Relaxed structures: InBi

In InBi, one In atom in 16 was replaced by Zn or Pb. All runs used one cell of 32 atoms, in which the atoms and the lattice relaxed.

InBi (P4/nmm), relaxed in PBE (VASP):
{"group": "P4/nmm", "origin": 2, "cell": {"a": 4.974, "c": 5.044}, "sites": [["Bi", "2c", 0.25, 0.25, 0.611], ["In", "2a", 0.25, 0.75, 0]]}

Zn substituting for In in InBi (P4/nmm), 1 in 16, relaxed in PBE (VASP):
{"group": "I-42m", "cell": {"a": 13.957, "c": 10.143}, "sites": [["Bi", "8i", 0.1185, 0.1185, 0.1917], ["Bi", "8i", 0.1255, 0.1255, 0.6969], ["Bi", "16j", 0.1253, 0.3746, 0.3058], ["In", "2b", 0, 0, 0.5], ["In", "4c", 0, 0.5, 0], ["In", "8f", 0, 0.2468, 0], ["In", "8g", 0, 0.2496, 0.5], ["In", "8i", 0.2481, 0.2481, 0.0032], ["Zn", "2a", 0, 0, 0]]}

Pb substituting for In in InBi (P4/nmm), 1 in 16, relaxed in PBE (VASP):
{"group": "I-42m", "cell": {"a": 14.159, "c": 10.008}, "sites": [["Bi", "8i", 0.1247, 0.1247, 0.6936], ["Bi", "8i", 0.1294, 0.1294, 0.1963], ["Bi", "16j", 0.125, 0.3748, 0.8046], ["In", "2b", 0, 0, 0.5], ["In", "4c", 0, 0.5, 0], ["In", "8f", 0, 0.2513, 0], ["In", "8g", 0, 0.2503, 0.5], ["In", "8i", 0.2485, 0.2485, 0.4986], ["Pb", "2a", 0, 0, 0]]}
